Computed properties of LiAgMgSiSe3Te (P1)

LiAgMgSiSe3Te was built from Ag2HgSiSe3Te (Cm) by replacing 50% of the Ag by Li in an ordered pattern, then replacing Hg by Mg.

Method
HSE06: hybrid DFT (our DFT code), gave the structure
G0W0@HSE06: many-body GW (VASP), at the HSE06 geometry
r2SCAN: meta-GGA DFT (our DFT code), relaxed for itself

Computing times, on virtual CPUs of a shared AMD EPYC server
Method | k-points | One run
HSE06 (our DFT code) | 3×3×3 | 96 s on 1 CPU
r2SCAN (our DFT code) | 5×5×5 | 2.2 min on 1 CPU
r2SCAN+SOC (our DFT code) | 5×5×5 | 2.4 min on 2 CPUs
HISS+SOC (our DFT code) | 3×3×3 | 4.4 min on 4 CPUs
G0W0@HSE06 (VASP) | 2×2×2 | not given
evGW0@PBEsol (VASP) | 2×2×2 | not given
One run is the wall time to compute the 8-atom cell from scratch, at fixed geometry with those k-points, plus any analysis of its bands, orbitals and charges, which differs between methods. Semilocal runs correct the energies, forces and stresses of HSE06 (our DFT code) and HISS+SOC (our DFT code) for a coarse k-mesh, and a single run's time leaves them out.

The G0W0@HSE06 gap is rough, as its basis and k-mesh aren't fully converged. Spin-orbit coupling is left out of the properties listed below, though the crystal holds Te. The HSE06 k-mesh is coarse, which can put its gap about 0.05 eV off.

Structure
The crystal is triclinic (P1). Its primitive cell in JSON:
{"lattice_angstrom": [[-5.863, 0.0038, 0.0237], [-0.1089, 5.8398, -0.0117], [2.9302, -2.834, -6.0404]], "species": ["Si", "Se", "Se", "Se", "Li", "Ag", "Te", "Mg"], "fractional": [[0.9772, 0.9819, 0.4826], [0.8615, 0.88, 0.7079], [0.0854, 0.6447, 0.2544], [0.6548, 0.1098, 0.2548], [0.7768, 0.2289, 0.0058], [0.2373, 0.7621, 0.9994], [0.3505, 0.3307, 0.7348], [0.4929, 0.4984, 0.4774]]}

Stability
At 0 K, HSE06 finds no imaginary vibration at the zone centre.

Properties
Band gap (eV): HSE06 gives 2.20, G0W0@HSE06 gives 2.77, r2SCAN gives 1.73
Formation energy (eV/atom): HSE06 gives −0.781, r2SCAN gives −0.778
Volume per atom (Å³): HSE06 gives 25.83, r2SCAN gives 25.75
Harmonic-mean electron mass (m_e): r2SCAN gives 0.240

In HSE06 the gap is indirect. The self-consistent evGW0@PBEsol in the program VASP gives a band gap of 2.46 eV. Local-orbital optB88-vdW in the program CP2K has no result, as it failed a test of convergence.